Relaxed structures: BaSrIrO4

In BaSrIrO4, every Ir atom was replaced by Nb, Rh or Pt. Each began in the structure of BaSrIrO4, and the atoms and the lattice relaxed within its symmetry.

BaSrRhO4 (I4mm), spin-polarized, unstable to distortion according to a learned potential, relaxed in PBE (VASP):
{"group": "I4mm", "cell": {"a": 3.986, "c": 13.14}, "sites": [["Ba", "2a", 0, 0, 0.6487], ["O", "2a", 0, 0, 0.161], ["O", "2a", 0, 0, 0.8448], ["O", "4b", 0, 0.5, 0.4923], ["Rh", "2a", 0, 0, 0.0015], ["Sr", "2a", 0, 0, 0.3593]]}
